Relaxed structures: Y4SiPTe2

One point defect at a time was put into Y4SiPTe2: Y vacancy (next to 2 P, 1 Si and 3 Te); Te vacancy (site 1 of 2); C interstitial. The perfect cell has 32 atoms. Its lattice was held, and the atoms relaxed.

A neutral Y vacancy (next to 2 P, 1 Si and 3 Te) in Y4SiPTe2 (P2/m), 32-atom cell, relaxed in r2SCAN:
31
Lattice="-4.8324 0 -7.0564 7.2442 8.3637 -0.003 7.2442 -8.3637 -0.003" pbc="T T T"
Si 2.358 0 -7.052
P 6.087 -2.179 -7.003
P 6.087 2.179 -7.003
Y 3.642 -2.055 -5.585
Y 7.205 0 -5.579
Y 3.642 2.055 -5.585
Y 3.605 -6.279 -5.498
Y 0.029 -4.188 -5.502
Y -0.015 0 -5.517
Y 0.029 4.188 -5.502
Y 3.605 6.279 -5.498
Te 12.05 0 -3.553
Te 4.819 -4.172 -3.534
Te 1.228 -2.088 -3.505
Te 8.449 -2.065 -3.549
Te 4.813 0 -3.544
Te 1.228 2.088 -3.505
Te 8.449 2.065 -3.549
Te 4.819 4.172 -3.534
Y 5.984 -6.282 -1.551
Y 6.06 -2.065 -1.55
Y 6.06 2.065 -1.55
Y 5.984 6.282 -1.551
Y 9.666 -4.116 -1.524
Y 2.405 0 -1.507
Y 9.666 4.116 -1.524
Si 7.254 -4.174 -0.017
P 3.608 -2.094 -0.008
Si 14.475 0 -0.022
P 3.608 2.094 -0.008
Si 7.254 4.174 -0.017

A neutral Y vacancy (next to 2 P, 1 Si and 3 Te) in Y4SiPTe2 (P2/m), 32-atom cell, relaxed in PBEsol:
31
Lattice="-4.7644 0 -6.9583 7.1407 8.2417 -0.0018 7.1407 -8.2417 -0.0018" pbc="T T T"
P 5.984 -2.126 -6.922
P 5.984 2.126 -6.922
Y 3.595 -2.036 -5.479
Y 7.094 0 -5.49
Y 3.595 2.036 -5.479
Y 3.563 -6.187 -5.412
Y 0.018 -4.14 -5.416
Y -0.014 0 -5.436
Y 0.018 4.14 -5.416
Y 3.563 6.187 -5.412
Te 4.75 -4.112 -3.486
Te 1.207 -2.059 -3.461
Te 8.341 -2.007 -3.477
Te 4.743 0 -3.492
Te 11.862 0 -3.492
Te 8.341 2.007 -3.477
Te 1.207 2.059 -3.461
Te 4.75 4.112 -3.486
Y 5.899 -6.191 -1.542
Y 9.532 -4.062 -1.511
Y 5.953 -2.046 -1.546
Y 2.382 0 -1.492
Y 5.953 2.046 -1.546
Y 9.532 4.062 -1.511
Y 5.899 6.191 -1.542
Si 7.147 -4.116 -0.014
P 3.562 -2.069 -0.003
Si -0.011 0 -0.015
Si 7.12 0 -0.021
P 3.562 2.069 -0.003
Si 7.147 4.116 -0.014

A neutral Te vacancy (site 1 of 2) in Y4SiPTe2 (P2/m), 32-atom cell, relaxed in r2SCAN:
{"group": "C2/m", "cell": {"a": 14.488, "b": 16.727, "c": 8.552, "beta": 124.38}, "sites": [["P", "2a", 0, 0, 0], ["P", "2b", 0, 0.5, 0], ["P", "4g", 0, 0.2479, 0], ["Si", "8j", 0.2499, 0.3749, 0.0012], ["Te", "2d", 0, 0.5, 0.5], ["Te", "4h", 0, 0.248, 0.5], ["Te", "8j", 0.2482, 0.124, 0.4996], ["Y", "4i", 0.2381, 0, 0.2136], ["Y", "4i", 0.2389, 0.5, 0.217], ["Y", "8j", 0.0115, 0.3746, 0.7853], ["Y", "8j", 0.0126, 0.1241, 0.7856], ["Y", "8j", 0.2393, 0.2498, 0.2172]]}

A neutral Te vacancy (site 1 of 2) in Y4SiPTe2 (P2/m), 32-atom cell, relaxed in PBEsol:
{"group": "C2/m", "cell": {"a": 14.281, "b": 16.483, "c": 8.433, "beta": 124.38}, "sites": [["P", "2a", 0, 0, 0], ["P", "2b", 0, 0.5, 0], ["P", "4g", 0, 0.2478, 0], ["Si", "8j", 0.2499, 0.375, 0.0012], ["Te", "2d", 0, 0.5, 0.5], ["Te", "4h", 0, 0.2481, 0.5], ["Te", "8j", 0.2484, 0.1241, 0.4995], ["Y", "4i", 0.238, 0.5, 0.2176], ["Y", "4i", 0.2382, 0, 0.2157], ["Y", "8j", 0.0104, 0.3746, 0.7837], ["Y", "8j", 0.0117, 0.1247, 0.7851], ["Y", "8j", 0.2398, 0.25, 0.2193]]}

A neutral C interstitial in Y4SiPTe2 (P2/m), 32-atom cell, relaxed in r2SCAN:
33
Lattice="-4.8324 0 -7.0564 7.2442 8.3637 -0.003 7.2442 -8.3637 -0.003" pbc="T T T"
Si 2.456 -4.218 -7.023
P 6.038 -2.091 -7.013
Si 2.456 0.036 -7.023
P -1.204 2.067 -7.03
P 6.04 2.115 -7.033
Si 2.399 4.422 -6.952
Si 2.399 8.123 -6.952
P -1.013 -2.091 -6.925
Y 3.63 -6.341 -5.519
Y 0.062 -4.236 -5.513
Y 3.667 -2.091 -5.496
Y 7.174 0.021 -5.467
Y 0.062 0.054 -5.513
Y 3.63 2.159 -5.519
Y -0.071 4.16 -5.464
Y 3.837 6.273 -5.266
Te 1.225 -2.091 -3.624
Te 4.864 -8.257 -3.468
Te 8.479 -2.091 -3.502
Te 1.251 2.067 -3.454
Te 8.495 2.115 -3.457
Te 4.864 4.075 -3.468
Te 4.799 -4.206 -3.446
Te 4.799 0.024 -3.446
Y 5.929 6.273 -1.648
Y 6.082 -6.318 -1.455
Y 9.67 -4.208 -1.469
Y 6.095 -2.091 -1.497
Y 9.67 0.026 -1.469
Y 6.082 2.136 -1.455
Y 2.345 -0.242 -1.386
Y 9.589 4.424 -1.389
C 7.829 6.273 -0.345

A neutral C interstitial in Y4SiPTe2 (P2/m), 32-atom cell, relaxed in PBEsol:
33
Lattice="-4.7644 0 -6.9583 7.1407 8.2417 -0.0018 7.1407 -8.2417 -0.0018" pbc="T T T"
Si 2.417 -4.144 -6.923
P 5.957 -2.06 -6.913
Si 2.417 0.023 -6.923
P -1.191 2.034 -6.939
P 5.949 2.086 -6.941
Si 2.363 4.364 -6.851
Si 2.363 7.999 -6.851
P -0.999 -2.06 -6.825
Y 3.577 -6.239 -5.437
Y 0.047 -4.175 -5.422
Y 3.623 -2.06 -5.403
Y 7.056 0.03 -5.38
Y 0.047 0.054 -5.422
Y 3.577 2.118 -5.437
Y -0.085 4.091 -5.379
Y 3.803 6.181 -5.171
Te 1.204 -2.06 -3.568
Te 8.358 -2.06 -3.465
Te 4.792 -8.118 -3.416
Te 4.722 -4.153 -3.394
Te 4.722 0.032 -3.394
Te 1.238 2.034 -3.402
Te 8.379 2.087 -3.404
Te 4.792 3.997 -3.416
Y 5.834 6.181 -1.644
Y 9.538 -4.139 -1.458
Y 5.996 -2.06 -1.495
Y 9.538 0.018 -1.458
Y 5.995 -6.217 -1.438
Y 2.323 -0.23 -1.373
Y 5.995 2.097 -1.438
Y 9.463 4.351 -1.375
C 7.744 6.181 -0.352
